Relaxed structures: LaIrGeN

Films of LaIrGeN with (100) faces were cut to different thicknesses. Each has the bulk's composition, and bare surfaces. Indices refer to the conventional cell of the ordered crystal (P4/nmm). The in-plane lattice was held at the bulk's, and all atoms relaxed.

LaIrGeN (P4/nmm), relaxed in r2SCAN+SOC:
{"group": "P4/nmm", "origin": 2, "cell": {"a": 4.059, "c": 8.475}, "sites": [["Ge", "2c", 0.25, 0.25, 0.1567], ["Ir", "2a", 0.25, 0.75, 0], ["La", "2c", 0.25, 0.25, 0.657], ["N", "2c", 0.25, 0.25, 0.379]]}

The (100) surface of LaIrGeN (P4/nmm), 6.0 Å film, relaxed in r2SCAN:
12
Lattice="4.0636 0 0 0 8.4672 0 0 0 17.027" pbc="T T F"
Ge 0 1.423 6.229
Ir 2.032 0.205 6.611
La 0 5.404 6.724
N 0 3.226 6.854
La 2.032 2.741 8.514
N 2.032 5.253 8.514
Ge 2.032 7.16 8.514
Ir 0 8.325 8.514
N 0 3.226 10.173
La 0 5.404 10.303
Ir 2.032 0.205 10.416
Ge 0 1.423 10.798

The (100) surface of LaIrGeN (P4/nmm), 6.0 Å film, relaxed in PBEsol:
12
Lattice="4.0278 0 0 0 8.4508 0 0 0 17.027" pbc="T T F"
Ge 0 1.431 6.249
Ir 2.014 0.194 6.625
La 0 5.404 6.751
N 0 3.226 6.874
La 2.014 2.738 8.514
N 2.014 5.218 8.514
Ge 2.014 7.121 8.514
Ir 0 8.322 8.514
N 0 3.226 10.153
La 0 5.404 10.276
Ir 2.014 0.194 10.402
Ge 0 1.431 10.778

The (100) surface of LaIrGeN (P4/nmm), 8.1 Å film, relaxed in r2SCAN:
16
Lattice="4.0636 0 0 0 8.4672 0 0 0 19.0405" pbc="T T F"
Ge 0 1.502 6.184
Ir 2.032 0.331 6.6
La 0 5.521 6.777
N 0 3.271 6.975
N 2.032 5.333 8.226
La 2.032 2.831 8.323
Ge 2.032 7.224 8.479
Ir 0 8.437 8.459
Ir 2.032 0.03 10.581
Ge 0 1.244 10.562
La 0 5.636 10.718
N 0 3.134 10.814
N 2.032 5.196 12.066
La 2.032 2.946 12.264
Ir 0 8.136 12.441
Ge 2.032 6.966 12.857

The (100) surface of LaIrGeN (P4/nmm), 8.1 Å film, relaxed in PBEsol:
16
Lattice="4.0278 0 0 0 8.4508 0 0 0 19.0405" pbc="T T F"
Ge 0 1.496 6.213
Ir 2.014 0.297 6.617
La 0 5.507 6.81
N 0 3.265 6.994
N 2.014 5.286 8.241
La 2.014 2.818 8.337
Ge 2.014 7.176 8.501
Ir 0 8.423 8.468
Ge 0 1.275 10.539
Ir 2.014 0.028 10.573
La 0 5.633 10.703
N 0 3.165 10.799
N 2.014 5.186 12.046
La 2.014 2.944 12.23
Ir 0 8.154 12.424
Ge 2.014 6.955 12.828

The (100) surface of LaIrGeN (P4/nmm), 10.1 Å film, relaxed in r2SCAN:
20
Lattice="4.0636 0 0 0 8.4672 0 0 0 21.054" pbc="T T F"
Ge 0 1.453 6.211
Ir 2.032 0.243 6.582
La 0 5.431 6.769
N 0 3.218 6.945
N 2.032 5.264 8.341
La 2.032 2.796 8.43
Ge 2.032 7.162 8.464
Ir 0 8.395 8.46
Ge 0 1.287 10.527
N 0 3.182 10.527
La 0 5.508 10.527
Ir 2.032 8.43 10.527
La 2.032 2.796 12.624
Ge 2.032 7.162 12.59
Ir 0 8.395 12.594
N 2.032 5.264 12.713
N 0 3.218 14.109
La 0 5.431 14.285
Ir 2.032 0.243 14.472
Ge 0 1.453 14.843

The (100) surface of LaIrGeN (P4/nmm), 10.1 Å film, relaxed in PBEsol:
20
Lattice="4.0278 0 0 0 8.4508 0 0 0 21.054" pbc="T T F"
Ge 0 1.462 6.252
Ir 2.014 0.227 6.609
La 0 5.425 6.823
N 0 3.222 6.987
N 2.014 5.232 8.377
La 2.014 2.793 8.465
Ge 2.014 7.128 8.49
Ir 0 8.388 8.471
Ge 0 1.301 10.527
N 0 3.187 10.527
La 0 5.498 10.527
Ir 2.014 8.423 10.527
La 2.014 2.793 12.589
Ge 2.014 7.128 12.564
Ir 0 8.388 12.583
N 2.014 5.232 12.677
N 0 3.222 14.067
La 0 5.425 14.231
Ir 2.014 0.227 14.445
Ge 0 1.462 14.802

The (100) surface of LaIrGeN (P4/nmm), 12.1 Å film, relaxed in r2SCAN:
24
Lattice="4.0636 0 0 0 8.4672 0 0 0 23.0675" pbc="T T F"
Ge 0 1.464 6.186
Ir 2.032 0.271 6.562
La 0 5.481 6.751
N 0 3.232 6.944
N 2.032 5.283 8.226
La 2.032 2.817 8.333
Ge 2.032 7.175 8.449
Ir 0 8.415 8.453
Ir 2.032 0.015 10.5
Ge 0 1.312 10.514
N 0 3.198 10.737
La 0 5.579 10.657
N 2.032 5.269 12.33
La 2.032 2.889 12.411
Ge 2.032 7.155 12.554
Ir 0 8.452 12.568
Ir 2.032 0.053 14.614
Ge 0 1.292 14.619
La 0 5.65 14.735
N 0 3.184 14.841
N 2.032 5.235 16.123
La 2.032 2.987 16.317
Ir 0 8.197 16.506
Ge 2.032 7.003 16.881

The (100) surface of LaIrGeN (P4/nmm), 12.1 Å film, relaxed in PBEsol:
24
Lattice="4.0278 0 0 0 8.4508 0 0 0 23.0675" pbc="T T F"
Ge 0 1.464 6.23
Ir 2.014 0.248 6.598
La 0 5.467 6.807
N 0 3.23 6.993
N 2.014 5.242 8.265
La 2.014 2.803 8.37
Ge 2.014 7.135 8.482
Ir 0 8.4 8.473
Ir 2.014 0.013 10.508
Ge 0 1.325 10.517
La 0 5.568 10.663
N 0 3.207 10.754
N 2.014 5.244 12.314
La 2.014 2.883 12.404
Ge 2.014 7.126 12.551
Ir 0 8.438 12.56
Ir 2.014 0.051 14.595
Ge 0 1.316 14.585
La 0 5.648 14.698
N 0 3.208 14.803
N 2.014 5.221 16.075
La 2.014 2.984 16.261
Ir 0 8.203 16.469
Ge 2.014 6.987 16.837

The (100) surface of LaIrGeN (P4/nmm), 12.1 Å film, relaxed in r2SCAN+SOC:
24
Lattice="4.0592 0 0 0 8.4754 0 0 0 23.0675" pbc="T T F"
Ge 0 1.463 6.194
Ir 2.03 0.262 6.567
La 0 5.486 6.753
N 0 3.236 6.941
N 2.03 5.286 8.233
La 2.03 2.82 8.336
Ge 2.03 7.177 8.455
Ir 0 8.426 8.454
Ir 2.03 0.014 10.5
Ge 0 1.317 10.514
N 0 3.202 10.735
La 0 5.584 10.657
N 2.03 5.273 12.333
La 2.03 2.891 12.411
Ge 2.03 7.159 12.553
Ir 0 8.462 12.567
Ir 2.03 0.049 14.614
Ge 0 1.299 14.613
La 0 5.655 14.732
N 0 3.19 14.834
N 2.03 5.239 16.127
La 2.03 2.989 16.315
Ir 0 8.213 16.501
Ge 2.03 7.012 16.874
